Computed properties of LaF2I (R-3m)

The starting structure is a calculated one, made by putting other elements into a structure from the Materials Project or the Crystallography Open Database and relaxing it with the learned potential PET-OMat.

How was it computed?
VASP relaxed the cell in HSE06+D3, with PBE PAW potentials (F, I_GW, La), a 520 eV cutoff, Gaussian smearing of 0.02 eV, 25% exact exchange screened at 0.2 1/Å, Pulay mixing, and energies, forces and stresses corrected to twice the k-points along each axis by r2SCAN's change. A copy was also relaxed with r2SCAN+D3(BJ) (our DFT code) and the machine-learned potential SevenNet-l3i5+D3(BJ).

Computing times, on virtual CPUs of a shared Intel Xeon server
Method | k-points | One run
HSE06+D3 (VASP) | 4×4×4 | not given
r2SCAN+D3(BJ) (our DFT code) | 7×7×7 | 86 s on 1 CPU
HISS (our DFT code) | 4×4×4 | 69 s on 2 CPUs
SevenNet-l3i5+D3(BJ) | n/a | under 1 s on 1 CPU
One run is the wall time to compute the 8-atom cell from scratch, at fixed geometry with those k-points, plus any analysis of its bands, orbitals and charges, which differs between methods. Semilocal runs correct the energies, forces and stresses of HSE06+D3 (VASP) for a coarse k-mesh, and a single run's time leaves them out.

Spin-orbit coupling is left out of the properties listed below, though the crystal holds I. The formation energy's elemental references include the I2 molecule. HSE06+D3 (VASP): In tests on layered crystals, this functional mostly had a layer's own lattice within 1%, but put the layers 2 to 3% too far apart. The HSE06+D3 k-mesh is coarse, which can put its gap about 0.05 eV off.

Where are the atoms?
The crystal is trigonal (R-3m). Its primitive cell in extended XYZ format, in Å:
8
Lattice="2.1054 3.6467 0 2.1054 -3.6467 0 2.1054 -1.2156 -11.7033" pbc="T T T"
F 2.105 -1.216 -5.204
F 4.211 0 -6.499
F 4.211 -2.431 -7.452
F 2.105 1.216 -4.252
I 2.105 -1.216 -1.813
I 4.211 0 -9.89
La 2.105 -1.216 -7.615
La 4.211 0 -4.088

What is known of its stability?
At 0 K, rVV10 in our DFT code finds no imaginary vibration at the zone centre.

What does the calculation predict?
Property | Method and value
Band gap (eV) | HSE06+D3 gives 4.78, r2SCAN+D3(BJ) gives 3.38
Formation energy (eV/atom) | r2SCAN+D3(BJ) gives −3.740, SevenNet-l3i5+D3(BJ) gives −3.513
Volume per atom (Å³) | HSE06+D3 gives 22.46, r2SCAN+D3(BJ) gives 22.22, SevenNet-l3i5+D3(BJ) gives 21.85
Bulk modulus (GPa) | SevenNet-l3i5+D3(BJ) gives 38

In HSE06+D3 the valence edge is mainly I p.